Relaxed structures: V2O5

In V2O5, one O atom in 20 (2-fold site) was replaced by P or As. All runs used one cell of 28 atoms, in which the atoms and the lattice relaxed.

P substituting for O (2-fold site) in V2O5 (Pmmn), 1 in 20, spin-polarized, relaxed in r2SCAN (VASP):
{"group": "Amm2", "cell": {"a": 11.856, "b": 7.153, "c": 8.521}, "sites": [["O", "2a", 0, 0, 0.4993], ["O", "4c", 0.1461, 0, 0.75], ["O", "4c", 0.1478, 0, 0.2685], ["O", "4c", 0.3184, 0, 0.5106], ["O", "4c", 0.3344, 0, 0.0011], ["O", "4e", 0.5, 0.2336, 0.512], ["O", "8f", 0.1878, 0.2456, 0.9987], ["O", "8f", 0.354, 0.2484, 0.2474], ["P", "2a", 0, 0, 0.0538], ["V", "4c", 0.1489, 0, 0.4572], ["V", "4c", 0.1797, 0, 0.9324], ["V", "8f", 0.3548, 0.2457, 0.5604]]}

P substituting for O (2-fold site) in V2O5 (Pmmn), 1 in 20, spin-polarized, relaxed in PBEsol (VASP):
{"group": "Amm2", "cell": {"a": 11.781, "b": 7.154, "c": 8.405}, "sites": [["O", "2a", 0, 0, 0.5047], ["O", "4c", 0.1392, 0, 0.2636], ["O", "4c", 0.1425, 0, 0.7494], ["O", "4c", 0.3172, 0, 0.5062], ["O", "4c", 0.333, 0, 0.0027], ["O", "4e", 0.5, 0.2342, 0.5126], ["O", "8f", 0.1849, 0.2475, 0.9974], ["O", "8f", 0.3521, 0.2485, 0.7486], ["P", "2a", 0, 0, 0.0685], ["V", "4c", 0.1478, 0, 0.4567], ["V", "4c", 0.1773, 0, 0.9338], ["V", "8f", 0.3536, 0.2456, 0.5588]]}

As substituting for O (2-fold site) in V2O5 (Pmmn), 1 in 20, spin-polarized, relaxed in r2SCAN (VASP):
28
Lattice="-0.1184 4.1305 3.4725 0.1721 -4.2 3.56 12.1174 -0.3815 0.0873" pbc="T T T"
V 1.996 0.001 0.126
O 9.836 -0.58 1.703
O 2.203 -0.372 1.924
V 8.001 0.031 1.937
V 4.429 0.089 1.925
O 6.131 -0.082 1.956
O 4.179 1.667 2.082
O 8.279 1.632 2.333
O 0.78 2.769 3.361
V 9.43 2.77 3.412
O 8.244 -4.235 3.529
O 10.629 -2.457 3.519
O 4.018 -4.243 3.632
V 10.311 -0.897 3.593
V 1.95 -0.764 3.648
O 3.876 -0.495 3.646
O 0.229 0.032 3.628
O 8.37 -0.553 3.821
O 1.675 -2.442 3.899
O 10.509 1.259 3.864
As -0.013 1.621 4.531
O 7.808 1.869 5.025
O 4.297 1.96 5.11
O 2.252 0.127 5.242
O 6.013 -0.138 5.262
V 7.653 0.243 5.298
V 4.22 0.361 5.287
O 10.376 -0.778 5.641

As substituting for O (2-fold site) in V2O5 (Pmmn), 1 in 20, spin-polarized, relaxed in PBEsol (VASP):
28
Lattice="-0.1236 4.0866 3.4714 0.1577 -4.1734 3.5796 11.9613 -0.3709 0.056" pbc="T T T"
V 1.985 0.005 0.137
O 9.785 -0.575 1.668
O 2.143 -0.391 1.908
V 7.858 -0.066 1.939
V 4.324 0.107 1.914
O 6.056 -0.054 1.962
O 4.09 1.687 2.067
O 8.221 1.584 2.352
O 0.749 2.725 3.34
V 9.263 2.722 3.315
O 10.472 -2.408 3.495
V 10.173 -0.843 3.461
O 3.989 -4.227 3.638
O 8.135 -4.204 3.569
O 3.83 -0.496 3.639
O 0.171 0.017 3.626
V 1.924 -0.783 3.66
O 8.273 -0.564 3.811
O 10.327 1.267 3.839
O 1.599 -2.463 3.901
As -0.01 1.618 4.563
O 4.243 1.916 5.132
O 7.695 1.903 5.082
O 5.948 -0.143 5.275
O 2.194 0.092 5.274
V 4.168 0.317 5.292
V 7.59 0.255 5.316
O 10.195 -0.745 5.6
